Crystal record: CsKSF6 (P312)

CsKSF6 was modelled from CsKSeF6 (P312) by replacing Se by S.

Method
We optimised the atoms and lattice with plane-wave HSE06 in VASP, keeping the symmetry. For comparison we relaxed it with r2SCAN (VASP) and the machine-learned potential SevenNet-l3i5.

Computing times, on virtual CPUs of a shared Intel Xeon server
Method | k-points | One run
HSE06 (VASP) | 2×2×2 | not given
r2SCAN (VASP) | 4×4×4 | not given
MS2 (GPAW) | 4×4×4 | 7.4 min on 6 CPUs
DD-RSH-CAM (VASP) | 3×3×2 | not given
HSE06+BSE (VASP) | 5×5×5 | not given
SevenNet-l3i5 | n/a | under 1 s on 1 CPU
One run is the wall time to compute the 9-atom cell from scratch, at fixed geometry with those k-points, plus any analysis of its bands, orbitals and charges, which differs between methods. One run of DD-RSH-CAM (VASP) leaves out the run for its permittivity. Semilocal runs correct the energies, forces and stresses of HSE06 (VASP) for a coarse k-mesh, and a single run's time leaves them out. The time of a method with +BSE in its name includes its semilocal bands and screening, but not the run whose gap it borrows.

A machine-learned potential finds that this structure, once disturbed, distorts and gains at least 18 meV per atom. The formation energy's elemental references include the S8 molecule. Optical values are for the mean permittivity over polarisations, from direct transitions, broadened by 0.1 eV or more, and lack excitons, local fields and phonons. They have a k-mesh of their own (6×6×6), which can leave them a few per cent off. For HSE06 they come from its own bands, often on a coarser mesh. The onset of absorption is not the band gap. In tests on known crystals, it was typically 23% too low in PBEsol and 8% too low in r2SCAN, but 9% too high with the hybrid HSE06. In tests on transparent crystals, the index at 589 nm was typically 11% too high in PBEsol and 6% too high in r2SCAN, and 3 or 4% off with the hybrid HSE06. The HSE06 k-mesh is coarse, which can put its gap about 0.1 eV off.

Properties
Property | HSE06 | r2SCAN | SevenNet-l3i5
Band gap (eV) | 5.35 | 4.37 | n/a
Formation energy (eV/atom) | −2.075 | −2.202 | −2.102
Volume per atom (Å³) | 22.00 | 21.46 | 22.49
Onset of strong absorption (10 per μm), in eV | 5.36 | 4.37 | n/a
Reflectance at 589 nm (%) | 4.1 | 5.5 | n/a

In HSE06 the gap is nearly direct; the conduction edge is mainly S p and F p. The hybrid DD-RSH-CAM in the program VASP disagrees on the band gap, giving 8.44 eV. Local-orbital PBEsol+D3(BJ) in the program SIESTA disagrees on the volume per atom, giving 18.99 Å³. Excitons were added by the Bethe-Salpeter equation (HSE06+BSE, in VASP), on PBEsol bands moved rigidly to the gap of HSE06. In tests, such excitons' binding energies lay up to 35% above those of published calculations. The ions are held still. In a polar crystal their screening weakens the real binding, at times severalfold if it is well under 1 eV. The equation's k-mesh and limited bands can put its refractive index 5% off, or 10% near the absorption edge. HSE06's gap is often 1 to 3 eV too narrow in a wide-gap crystal, and about 1 eV in a thin film, which puts the excitons too low by as much, and an index up to 15% too high. In HSE06+BSE, the lowest direct exciton's binding energy is 2.26 eV, the lowest bright exciton's energy is 3.11 eV, the onset of strong absorption is 2.99 eV and the mean refractive index at 589 nm is 1.64. The binding energy counts from the smallest direct gap, and that exciton is bright.

Stability
At 0 K, SevenNet-l3i5 finds it unstable, with imaginary vibration at the zone centre (down to 236i cm⁻¹).

Structure
The crystal is trigonal (P312). Its primitive cell in POSCAR format:
CsKSF6
1.0
6.2399 0 0
-3.12 5.4039 0
0 0 5.8707
F K S Cs
6 1 1 1
Direct
0.425 0.0905 0.6804
0.9095 0.3345 0.6804
0.6655 0.575 0.6804
0.9095 0.575 0.3196
0.6655 0.0905 0.3196
0.425 0.3345 0.3196
0.3333 0.6667 0.5
0.6667 0.3333 0.5
0 0 0